In2Cu2Hf2Se5S (Pm)

In2Cu2Hf2Se5S was built from InCuHfSe3 (P21/m) by replacing 16.7% of the Se by S in an ordered pattern.

r2SCAN: meta-GGA DFT (VASP), gave the structure
HSE06: hybrid DFT (VASP), at the r2SCAN geometry
PBEsol: plane-wave DFT (VASP), relaxed for itself
PET-OMat-S: machine-learned potential, relaxed for itself

Computing times, on virtual CPUs of a shared AMD EPYC server
Method | k-points | One run
r2SCAN (VASP) | 3×7×3 | not given
r2SCAN (GPAW) | 3×7×3 | 14 min on 8 CPUs
PBEsol (VASP) | 3×7×3 | not given
HSE06 (VASP) | 2×4×2 | not given
PET-OMat-S | n/a | under 1 s on 1 CPU
One run is the wall time to compute the 12-atom cell from scratch, at fixed geometry with those k-points, plus any analysis of its bands, orbitals and charges, which differs between methods.

The formation energy's elemental references include the S8 molecule.

The crystal is monoclinic (Pm). Its primitive cell in extended XYZ format, in Å:
12
Lattice="8.7368 0 0.0568 0 3.8073 0 -3.2991 0 8.6417" pbc="T T T"
Cu 0.356 2.855 0.882
Cu 5.05 0.952 7.862
S -0.062 2.855 3.133
Se 5.638 0.952 5.506
Se 3.55 2.855 3.043
Se 1.874 0.952 5.65
Se 3.576 2.855 8.384
Se 1.833 0.952 0.318
In -0.625 2.855 6.522
In 6.05 0.952 2.202
Hf 3.786 2.855 5.778
Hf 1.599 0.952 2.912

At 0 K, PET-OMat-S finds no imaginary vibration in a supercell of 24 atoms.

Band gap (eV): r2SCAN gives 0.59, HSE06 gives 0.93, PBEsol gives 0.05
Formation energy (eV/atom): r2SCAN gives −0.960, PBEsol gives −0.821, PET-OMat-S gives −0.831
Volume per atom (Å³): r2SCAN gives 24.01, PBEsol gives 22.77, PET-OMat-S gives 24.43
Bulk modulus (GPa): PET-OMat-S gives 36
Harmonic-mean hole mass (m_e): r2SCAN gives 0.34

In r2SCAN the gap is direct; the valence edge is mainly Se p and In s; the conduction edge is mainly Hf d.